Monoclinic Hg3Zn5S8 from first principles

The starting structure is that of ZnS (P6_3mc), with 3/8 of the Zn replaced by Hg in one ordered arrangement.

LDA: plane-wave DFT (VASP), gave the structure
PET-OMAD-S: machine-learned potential, relaxed for itself
r2SCAN: meta-GGA DFT (Quantum ESPRESSO), at the LDA geometry

Computing times, on virtual CPUs of a shared server
Method | k-points | One run
LDA (VASP) | 4×6×2 | not given
r2SCAN (Quantum ESPRESSO) | 4×6×2 | 8.1 min on 16 CPUs
PET-OMAD-S | n/a | under 1 s on 1 CPU
One run is the wall time to compute the 16-atom cell from scratch, at fixed geometry with those k-points, plus any analysis of its bands, orbitals and charges, which differs between methods.

Spin-orbit coupling is left out of the properties listed below, though the crystal holds Hg. The formation energy's elemental references include the S8 molecule.

The crystal is monoclinic (Pm). Its primitive cell in extended XYZ format, in Å:
16
Lattice="0 6.7741 0.0001 -3.8556 0 0 0 0.0327 12.7293" pbc="T T T"
S -1.928 2.449 2.282
S 0 0.989 5.603
S -1.928 2.408 8.855
S 0 1.153 12.156
S 0 5.505 2.296
S -1.928 4.689 5.464
S 0 5.5 8.694
S -1.928 4.579 11.909
Zn -1.928 2.362 12.714
Zn 0 5.65 12.717
Zn -1.928 4.561 3.15
Zn 0 5.618 6.368
Zn -1.928 4.555 9.593
Hg 0 1.086 3.11
Hg -1.928 2.372 6.369
Hg 0 1.03 9.649

At 0 K, PET-OMAD-S finds no imaginary vibration in a supercell of 64 atoms.

Property | Method and value
Band gap (eV) | LDA gives 0.69, r2SCAN gives 1.17
Formation energy (eV/atom) | LDA gives −0.623, PET-OMAD-S gives −0.565
Volume per atom (Å³) | LDA gives 20.78, PET-OMAD-S gives 21.32
Bulk modulus (GPa) | PET-OMAD-S gives 68
Harmonic-mean electron mass (m_e) | LDA gives 0.105
Harmonic-mean hole mass (m_e) | LDA gives 0.27

In LDA the gap is direct; the valence edge is mainly S p; the conduction edge is mainly S s, Hg s and Zn s. The force field Stillinger-Weber disagrees on the bulk modulus, giving 87 GPa.